Relaxed structures: MgZnPt2O6

In MgZnPt2O6, every Zn atom was replaced by Ca or Cd. Each began in the structure of MgZnPt2O6, and the atoms and the lattice relaxed within its symmetry.

MgZnPt2O6 (R3), relaxed in r2SCAN (our DFT code):
{"group": "R3", "cell": {"a": 5.183, "c": 13.608}, "sites": [["Mg", "3a", 0, 0, 0.5009], ["O", "9b", 0.0077, 0.7015, 0.8922], ["O", "9b", 0.0092, 0.303, 0.393], ["Pt", "3a", 0, 0, 0.2954], ["Pt", "3a", 0, 0, 0.7974], ["Zn", "3a", 0, 0, 0.0097]]}

MgZnPt2O6 (R3), relaxed in vdW-DF3-opt1 (Quantum ESPRESSO):
{"group": "R3", "cell": {"a": 5.203, "c": 13.559}, "sites": [["Mg", "3a", 0, 0, 0.5013], ["O", "9b", 0.0065, 0.7016, 0.8923], ["O", "9b", 0.0083, 0.3015, 0.3931], ["Pt", "3a", 0, 0, 0.2943], ["Pt", "3a", 0, 0, 0.7964], ["Zn", "3a", 0, 0, 0.0106]]}

CaMgPt2O6 (R3), relaxed in PBEsol (our DFT code):
{"group": "R3", "cell": {"a": 5.359, "c": 13.523}, "sites": [["Ca", "3a", 0, 0, 0.0178], ["Mg", "3a", 0, 0, 0.5041], ["O", "9b", 0.0162, 0.6423, 0.5538], ["O", "9b", 0.0321, 0.4081, 0.0619], ["Pt", "3a", 0, 0, 0.2938], ["Pt", "3a", 0, 0, 0.7962]]}

CaMgPt2O6 (R3), relaxed in vdW-DF3-opt1 (Quantum ESPRESSO):
{"group": "R3", "cell": {"a": 5.376, "c": 13.555}, "sites": [["Ca", "3a", 0, 0, 0.9827], ["Mg", "3a", 0, 0, 0.4963], ["O", "9b", 0.0384, 0.6882, 0.7794], ["O", "9b", 0.0735, 0.3663, 0.2712], ["Pt", "3a", 0, 0, 0.204], ["Pt", "3a", 0, 0, 0.7065]]}

MgCdPt2O6 (R3), relaxed in PBEsol (our DFT code):
{"group": "R3", "cell": {"a": 5.355, "c": 13.391}, "sites": [["Cd", "3a", 0, 0, 0.0233], ["Mg", "3a", 0, 0, 0.5045], ["O", "9b", 0.0182, 0.6446, 0.5539], ["O", "9b", 0.0332, 0.4038, 0.0607], ["Pt", "3a", 0, 0, 0.2917], ["Pt", "3a", 0, 0, 0.7957]]}

MgCdPt2O6 (R3), relaxed in vdW-DF3-opt1 (Quantum ESPRESSO):
{"group": "R3", "cell": {"a": 5.381, "c": 13.404}, "sites": [["Cd", "3a", 0, 0, 0.0242], ["Mg", "3a", 0, 0, 0.5043], ["O", "9b", 0.0185, 0.6468, 0.5539], ["O", "9b", 0.0341, 0.4041, 0.0608], ["Pt", "3a", 0, 0, 0.2912], ["Pt", "3a", 0, 0, 0.7955]]}

MgCdPt2O6 (R3), held on the lattice of MgZnPt2O6, relaxed in r2SCAN (our DFT code):
{"group": "R3", "cell": {"a": 5.183, "c": 13.608}, "sites": [["Cd", "3a", 0, 0, 0.9804], ["Mg", "3a", 0, 0, 0.498], ["O", "9b", 0.0335, 0.6846, 0.7794], ["O", "9b", 0.0701, 0.3653, 0.272], ["Pt", "3a", 0, 0, 0.202], ["Pt", "3a", 0, 0, 0.7064]]}

MgCdPt2O6 (R3), held on the lattice of MgZnPt2O6, relaxed in PBEsol (our DFT code):
{"group": "R3", "cell": {"a": 5.183, "c": 13.544}, "sites": [["Cd", "3a", 0, 0, 0.0203], ["Mg", "3a", 0, 0, 0.5031], ["O", "9b", 0.0173, 0.6482, 0.5541], ["O", "9b", 0.0332, 0.4038, 0.0612], ["Pt", "3a", 0, 0, 0.2928], ["Pt", "3a", 0, 0, 0.7971]]}

MgCdPt2O6 (R3), held on the lattice of MgZnPt2O6, relaxed in vdW-DF3-opt1 (Quantum ESPRESSO):
{"group": "R3", "cell": {"a": 5.203, "c": 13.56}, "sites": [["Cd", "3a", 0, 0, 0.021], ["Mg", "3a", 0, 0, 0.5027], ["O", "9b", 0.0162, 0.7006, 0.8874], ["O", "9b", 0.034, 0.4043, 0.0613], ["Pt", "3a", 0, 0, 0.2923], ["Pt", "3a", 0, 0, 0.7969]]}
